Relaxed structures: In7GaP5Sb3

Biaxial strain was applied to In7GaP5Sb3 in the (0001) plane. Positive strain is tensile. Indices refer to the conventional cell of the ordered crystal (R3m). The atoms and the rest of the lattice relaxed, so that the only stress is the imposed one.

In7GaP5Sb3 (R3m), relaxed in r2SCAN+SOC:
{"group": "R3m", "cell": {"a": 4.305, "c": 84.744}, "sites": [["Ga", "3a", 0, 0, 0.1541], ["In", "3a", 0, 0, 0.0303], ["In", "3a", 0, 0, 0.2772], ["In", "3a", 0, 0, 0.4106], ["In", "3a", 0, 0, 0.5315], ["In", "3a", 0, 0, 0.6576], ["In", "3a", 0, 0, 0.7835], ["In", "3a", 0, 0, 0.9045], ["P", "3a", 0, 0, 0.0002], ["P", "3a", 0, 0, 0.1262], ["P", "3a", 0, 0, 0.2472], ["P", "3a", 0, 0, 0.7532], ["P", "3a", 0, 0, 0.8743], ["Sb", "3a", 0, 0, 0.3772], ["Sb", "3a", 0, 0, 0.4981], ["Sb", "3a", 0, 0, 0.6242]]}

In7GaP5Sb3 (R3m), relaxed in HSE06:
{"group": "R3m", "cell": {"a": 4.302, "c": 84.584}, "sites": [["Ga", "3a", 0, 0, 0.1541], ["In", "3a", 0, 0, 0.0303], ["In", "3a", 0, 0, 0.2775], ["In", "3a", 0, 0, 0.4103], ["In", "3a", 0, 0, 0.5316], ["In", "3a", 0, 0, 0.6575], ["In", "3a", 0, 0, 0.7834], ["In", "3a", 0, 0, 0.9047], ["P", "3a", 0, 0, 0.0002], ["P", "3a", 0, 0, 0.1261], ["P", "3a", 0, 0, 0.2473], ["P", "3a", 0, 0, 0.7531], ["P", "3a", 0, 0, 0.8744], ["Sb", "3a", 0, 0, 0.3771], ["Sb", "3a", 0, 0, 0.4982], ["Sb", "3a", 0, 0, 0.6242]]}

In7GaP5Sb3 (R3m), relaxed in HSEsol:
{"group": "R3m", "cell": {"a": 4.261, "c": 83.798}, "sites": [["Ga", "3a", 0, 0, 0.1541], ["In", "3a", 0, 0, 0.0303], ["In", "3a", 0, 0, 0.2774], ["In", "3a", 0, 0, 0.4104], ["In", "3a", 0, 0, 0.5316], ["In", "3a", 0, 0, 0.6575], ["In", "3a", 0, 0, 0.7834], ["In", "3a", 0, 0, 0.9047], ["P", "3a", 0, 0, 0.0002], ["P", "3a", 0, 0, 0.1261], ["P", "3a", 0, 0, 0.2473], ["P", "3a", 0, 0, 0.7531], ["P", "3a", 0, 0, 0.8743], ["Sb", "3a", 0, 0, 0.3772], ["Sb", "3a", 0, 0, 0.4982], ["Sb", "3a", 0, 0, 0.6242]]}

In7GaP5Sb3 (R3m), -0.75% biaxial strain in the (0001) plane, relaxed in r2SCAN:
{"group": "R3m", "cell": {"a": 4.274, "c": 85.093}, "sites": [["Ga", "3a", 0, 0, 0.846], ["In", "3a", 0, 0, 0.0955], ["In", "3a", 0, 0, 0.2165], ["In", "3a", 0, 0, 0.3425], ["In", "3a", 0, 0, 0.4686], ["In", "3a", 0, 0, 0.5895], ["In", "3a", 0, 0, 0.7229], ["In", "3a", 0, 0, 0.9698], ["P", "3a", 0, 0, 0.1257], ["P", "3a", 0, 0, 0.2467], ["P", "3a", 0, 0, 0.7528], ["P", "3a", 0, 0, 0.8737], ["P", "3a", 0, 0, 0.9997], ["Sb", "3a", 0, 0, 0.3757], ["Sb", "3a", 0, 0, 0.5019], ["Sb", "3a", 0, 0, 0.6227]]}

In7GaP5Sb3 (R3m), -0.75% biaxial strain in the (0001) plane, relaxed in PBEsol:
{"group": "R3m", "cell": {"a": 4.252, "c": 84.72}, "sites": [["Ga", "3a", 0, 0, 0.154], ["In", "3a", 0, 0, 0.0302], ["In", "3a", 0, 0, 0.277], ["In", "3a", 0, 0, 0.4107], ["In", "3a", 0, 0, 0.5314], ["In", "3a", 0, 0, 0.6575], ["In", "3a", 0, 0, 0.7835], ["In", "3a", 0, 0, 0.9044], ["P", "3a", 0, 0, 0.0003], ["P", "3a", 0, 0, 0.1262], ["P", "3a", 0, 0, 0.2472], ["P", "3a", 0, 0, 0.7533], ["P", "3a", 0, 0, 0.8743], ["Sb", "3a", 0, 0, 0.3775], ["Sb", "3a", 0, 0, 0.4982], ["Sb", "3a", 0, 0, 0.6244]]}

In7GaP5Sb3 (R3m), -0.75% biaxial strain in the (0001) plane, relaxed in HSE06:
{"group": "R3m", "cell": {"a": 4.27, "c": 84.914}, "sites": [["Ga", "3a", 0, 0, 0.1541], ["In", "3a", 0, 0, 0.0303], ["In", "3a", 0, 0, 0.2774], ["In", "3a", 0, 0, 0.4103], ["In", "3a", 0, 0, 0.5315], ["In", "3a", 0, 0, 0.6574], ["In", "3a", 0, 0, 0.7834], ["In", "3a", 0, 0, 0.9046], ["P", "3a", 0, 0, 0.0003], ["P", "3a", 0, 0, 0.1262], ["P", "3a", 0, 0, 0.2474], ["P", "3a", 0, 0, 0.7532], ["P", "3a", 0, 0, 0.8744], ["Sb", "3a", 0, 0, 0.3772], ["Sb", "3a", 0, 0, 0.4982], ["Sb", "3a", 0, 0, 0.6243]]}

In7GaP5Sb3 (R3m), -0.75% biaxial strain in the (0001) plane, relaxed in HSEsol:
{"group": "R3m", "cell": {"a": 4.229, "c": 84.152}, "sites": [["Ga", "3a", 0, 0, 0.8459], ["In", "3a", 0, 0, 0.0954], ["In", "3a", 0, 0, 0.2166], ["In", "3a", 0, 0, 0.3426], ["In", "3a", 0, 0, 0.4685], ["In", "3a", 0, 0, 0.5897], ["In", "3a", 0, 0, 0.7227], ["In", "3a", 0, 0, 0.9698], ["P", "3a", 0, 0, 0.1256], ["P", "3a", 0, 0, 0.2468], ["P", "3a", 0, 0, 0.7527], ["P", "3a", 0, 0, 0.8738], ["P", "3a", 0, 0, 0.9997], ["Sb", "3a", 0, 0, 0.3757], ["Sb", "3a", 0, 0, 0.5018], ["Sb", "3a", 0, 0, 0.6227]]}

In7GaP5Sb3 (R3m), +0.75% biaxial strain in the (0001) plane, relaxed in r2SCAN:
{"group": "R3m", "cell": {"a": 4.339, "c": 84.396}, "sites": [["Ga", "3a", 0, 0, 0.8458], ["In", "3a", 0, 0, 0.0954], ["In", "3a", 0, 0, 0.2164], ["In", "3a", 0, 0, 0.3424], ["In", "3a", 0, 0, 0.4684], ["In", "3a", 0, 0, 0.5894], ["In", "3a", 0, 0, 0.7226], ["In", "3a", 0, 0, 0.9696], ["P", "3a", 0, 0, 0.1258], ["P", "3a", 0, 0, 0.2469], ["P", "3a", 0, 0, 0.7528], ["P", "3a", 0, 0, 0.8739], ["P", "3a", 0, 0, 0.9998], ["Sb", "3a", 0, 0, 0.3759], ["Sb", "3a", 0, 0, 0.502], ["Sb", "3a", 0, 0, 0.6229]]}

In7GaP5Sb3 (R3m), +0.75% biaxial strain in the (0001) plane, relaxed in PBEsol:
{"group": "R3m", "cell": {"a": 4.317, "c": 83.964}, "sites": [["Ga", "3a", 0, 0, 0.8459], ["In", "3a", 0, 0, 0.0955], ["In", "3a", 0, 0, 0.2163], ["In", "3a", 0, 0, 0.3423], ["In", "3a", 0, 0, 0.4684], ["In", "3a", 0, 0, 0.5891], ["In", "3a", 0, 0, 0.7228], ["In", "3a", 0, 0, 0.9696], ["P", "3a", 0, 0, 0.1259], ["P", "3a", 0, 0, 0.2468], ["P", "3a", 0, 0, 0.753], ["P", "3a", 0, 0, 0.874], ["P", "3a", 0, 0, 0.9999], ["Sb", "3a", 0, 0, 0.3758], ["Sb", "3a", 0, 0, 0.502], ["Sb", "3a", 0, 0, 0.6227]]}

In7GaP5Sb3 (R3m), +0.75% biaxial strain in the (0001) plane, relaxed in HSE06:
{"group": "R3m", "cell": {"a": 4.334, "c": 84.259}, "sites": [["Ga", "3a", 0, 0, 0.8458], ["In", "3a", 0, 0, 0.0952], ["In", "3a", 0, 0, 0.2165], ["In", "3a", 0, 0, 0.3425], ["In", "3a", 0, 0, 0.4683], ["In", "3a", 0, 0, 0.5896], ["In", "3a", 0, 0, 0.7224], ["In", "3a", 0, 0, 0.9696], ["P", "3a", 0, 0, 0.1257], ["P", "3a", 0, 0, 0.247], ["P", "3a", 0, 0, 0.7527], ["P", "3a", 0, 0, 0.874], ["P", "3a", 0, 0, 0.9999], ["Sb", "3a", 0, 0, 0.3759], ["Sb", "3a", 0, 0, 0.5019], ["Sb", "3a", 0, 0, 0.623]]}

In7GaP5Sb3 (R3m), +0.75% biaxial strain in the (0001) plane, relaxed in HSEsol:
{"group": "R3m", "cell": {"a": 4.293, "c": 83.446}, "sites": [["Ga", "3a", 0, 0, 0.1542], ["In", "3a", 0, 0, 0.0304], ["In", "3a", 0, 0, 0.2775], ["In", "3a", 0, 0, 0.4104], ["In", "3a", 0, 0, 0.5317], ["In", "3a", 0, 0, 0.6576], ["In", "3a", 0, 0, 0.7835], ["In", "3a", 0, 0, 0.9048], ["P", "3a", 0, 0, 0.0001], ["P", "3a", 0, 0, 0.126], ["P", "3a", 0, 0, 0.2472], ["P", "3a", 0, 0, 0.753], ["P", "3a", 0, 0, 0.8743], ["Sb", "3a", 0, 0, 0.377], ["Sb", "3a", 0, 0, 0.4981], ["Sb", "3a", 0, 0, 0.6241]]}

In7GaP5Sb3 (R3m), +1.5% biaxial strain in the (0001) plane, relaxed in r2SCAN:
{"group": "R3m", "cell": {"a": 4.371, "c": 84.061}, "sites": [["Ga", "3a", 0, 0, 0.8458], ["In", "3a", 0, 0, 0.0953], ["In", "3a", 0, 0, 0.2164], ["In", "3a", 0, 0, 0.3423], ["In", "3a", 0, 0, 0.4683], ["In", "3a", 0, 0, 0.5894], ["In", "3a", 0, 0, 0.7225], ["In", "3a", 0, 0, 0.9695], ["P", "3a", 0, 0, 0.1258], ["P", "3a", 0, 0, 0.247], ["P", "3a", 0, 0, 0.7529], ["P", "3a", 0, 0, 0.874], ["P", "3a", 0, 0, 0.9999], ["Sb", "3a", 0, 0, 0.376], ["Sb", "3a", 0, 0, 0.502], ["Sb", "3a", 0, 0, 0.623]]}

In7GaP5Sb3 (R3m), +1.5% biaxial strain in the (0001) plane, relaxed in PBEsol:
{"group": "R3m", "cell": {"a": 4.349, "c": 83.597}, "sites": [["Ga", "3a", 0, 0, 0.8458], ["In", "3a", 0, 0, 0.0954], ["In", "3a", 0, 0, 0.2163], ["In", "3a", 0, 0, 0.3422], ["In", "3a", 0, 0, 0.4684], ["In", "3a", 0, 0, 0.5891], ["In", "3a", 0, 0, 0.7227], ["In", "3a", 0, 0, 0.9695], ["P", "3a", 0, 0, 0.1259], ["P", "3a", 0, 0, 0.2469], ["P", "3a", 0, 0, 0.753], ["P", "3a", 0, 0, 0.874], ["P", "3a", 0, 0, 0.9999], ["Sb", "3a", 0, 0, 0.3759], ["Sb", "3a", 0, 0, 0.5021], ["Sb", "3a", 0, 0, 0.6228]]}

In7GaP5Sb3 (R3m), +1.5% biaxial strain in the (0001) plane, relaxed in r2SCAN+SOC:
{"group": "R3m", "cell": {"a": 4.369, "c": 84.056}, "sites": [["Ga", "3a", 0, 0, 0.8458], ["In", "3a", 0, 0, 0.0953], ["In", "3a", 0, 0, 0.2164], ["In", "3a", 0, 0, 0.3423], ["In", "3a", 0, 0, 0.4683], ["In", "3a", 0, 0, 0.5893], ["In", "3a", 0, 0, 0.7226], ["In", "3a", 0, 0, 0.9695], ["P", "3a", 0, 0, 0.1258], ["P", "3a", 0, 0, 0.247], ["P", "3a", 0, 0, 0.7529], ["P", "3a", 0, 0, 0.874], ["P", "3a", 0, 0, 0.9999], ["Sb", "3a", 0, 0, 0.376], ["Sb", "3a", 0, 0, 0.5021], ["Sb", "3a", 0, 0, 0.623]]}

In7GaP5Sb3 (R3m), +1.5% biaxial strain in the (0001) plane, relaxed in HSE06:
{"group": "R3m", "cell": {"a": 4.367, "c": 83.945}, "sites": [["Ga", "3a", 0, 0, 0.8458], ["In", "3a", 0, 0, 0.0952], ["In", "3a", 0, 0, 0.2165], ["In", "3a", 0, 0, 0.3424], ["In", "3a", 0, 0, 0.4682], ["In", "3a", 0, 0, 0.5896], ["In", "3a", 0, 0, 0.7224], ["In", "3a", 0, 0, 0.9695], ["P", "3a", 0, 0, 0.1257], ["P", "3a", 0, 0, 0.2471], ["P", "3a", 0, 0, 0.7528], ["P", "3a", 0, 0, 0.874], ["P", "3a", 0, 0, 0.9999], ["Sb", "3a", 0, 0, 0.376], ["Sb", "3a", 0, 0, 0.502], ["Sb", "3a", 0, 0, 0.6231]]}

In7GaP5Sb3 (R3m), +1.5% biaxial strain in the (0001) plane, relaxed in HSEsol:
{"group": "R3m", "cell": {"a": 4.325, "c": 83.106}, "sites": [["Ga", "3a", 0, 0, 0.1543], ["In", "3a", 0, 0, 0.0305], ["In", "3a", 0, 0, 0.2776], ["In", "3a", 0, 0, 0.4105], ["In", "3a", 0, 0, 0.5318], ["In", "3a", 0, 0, 0.6576], ["In", "3a", 0, 0, 0.7835], ["In", "3a", 0, 0, 0.9048], ["P", "3a", 0, 0, 0.0001], ["P", "3a", 0, 0, 0.1259], ["P", "3a", 0, 0, 0.2472], ["P", "3a", 0, 0, 0.7529], ["P", "3a", 0, 0, 0.8742], ["Sb", "3a", 0, 0, 0.3769], ["Sb", "3a", 0, 0, 0.498], ["Sb", "3a", 0, 0, 0.624]]}

In7GaP5Sb3 (R3m), +1.5% biaxial strain in the (0001) plane, other dimensions held, relaxed in r2SCAN:
{"group": "R3m", "cell": {"a": 4.371, "c": 84.744}, "sites": [["Ga", "3a", 0, 0, 0.8459], ["In", "3a", 0, 0, 0.0953], ["In", "3a", 0, 0, 0.2164], ["In", "3a", 0, 0, 0.3424], ["In", "3a", 0, 0, 0.4683], ["In", "3a", 0, 0, 0.5894], ["In", "3a", 0, 0, 0.7226], ["In", "3a", 0, 0, 0.9696], ["P", "3a", 0, 0, 0.1257], ["P", "3a", 0, 0, 0.2469], ["P", "3a", 0, 0, 0.7528], ["P", "3a", 0, 0, 0.8739], ["P", "3a", 0, 0, 0.9998], ["Sb", "3a", 0, 0, 0.3759], ["Sb", "3a", 0, 0, 0.502], ["Sb", "3a", 0, 0, 0.623]]}

In7GaP5Sb3 (R3m), +1.5% biaxial strain in the (0001) plane, other dimensions held, relaxed in PBEsol:
{"group": "R3m", "cell": {"a": 4.349, "c": 84.34}, "sites": [["Ga", "3a", 0, 0, 0.8459], ["In", "3a", 0, 0, 0.0954], ["In", "3a", 0, 0, 0.2163], ["In", "3a", 0, 0, 0.3423], ["In", "3a", 0, 0, 0.4684], ["In", "3a", 0, 0, 0.5892], ["In", "3a", 0, 0, 0.7227], ["In", "3a", 0, 0, 0.9696], ["P", "3a", 0, 0, 0.1258], ["P", "3a", 0, 0, 0.2469], ["P", "3a", 0, 0, 0.7529], ["P", "3a", 0, 0, 0.874], ["P", "3a", 0, 0, 0.9999], ["Sb", "3a", 0, 0, 0.3759], ["Sb", "3a", 0, 0, 0.502], ["Sb", "3a", 0, 0, 0.6228]]}

In7GaP5Sb3 (R3m), +1.5% biaxial strain in the (0001) plane, other dimensions held, relaxed in HSE06:
{"group": "R3m", "cell": {"a": 4.367, "c": 84.587}, "sites": [["Ga", "3a", 0, 0, 0.8458], ["In", "3a", 0, 0, 0.0952], ["In", "3a", 0, 0, 0.2166], ["In", "3a", 0, 0, 0.3424], ["In", "3a", 0, 0, 0.4683], ["In", "3a", 0, 0, 0.5896], ["In", "3a", 0, 0, 0.7224], ["In", "3a", 0, 0, 0.9695], ["P", "3a", 0, 0, 0.1257], ["P", "3a", 0, 0, 0.247], ["P", "3a", 0, 0, 0.7527], ["P", "3a", 0, 0, 0.874], ["P", "3a", 0, 0, 0.9998], ["Sb", "3a", 0, 0, 0.3759], ["Sb", "3a", 0, 0, 0.5019], ["Sb", "3a", 0, 0, 0.6231]]}

In7GaP5Sb3 (R3m), +1.5% biaxial strain in the (0001) plane, other dimensions held, relaxed in HSEsol:
{"group": "R3m", "cell": {"a": 4.325, "c": 83.803}, "sites": [["Ga", "3a", 0, 0, 0.1542], ["In", "3a", 0, 0, 0.0304], ["In", "3a", 0, 0, 0.2776], ["In", "3a", 0, 0, 0.4104], ["In", "3a", 0, 0, 0.5317], ["In", "3a", 0, 0, 0.6576], ["In", "3a", 0, 0, 0.7835], ["In", "3a", 0, 0, 0.9048], ["P", "3a", 0, 0, 0.0001], ["P", "3a", 0, 0, 0.126], ["P", "3a", 0, 0, 0.2473], ["P", "3a", 0, 0, 0.753], ["P", "3a", 0, 0, 0.8743], ["Sb", "3a", 0, 0, 0.377], ["Sb", "3a", 0, 0, 0.4981], ["Sb", "3a", 0, 0, 0.6241]]}
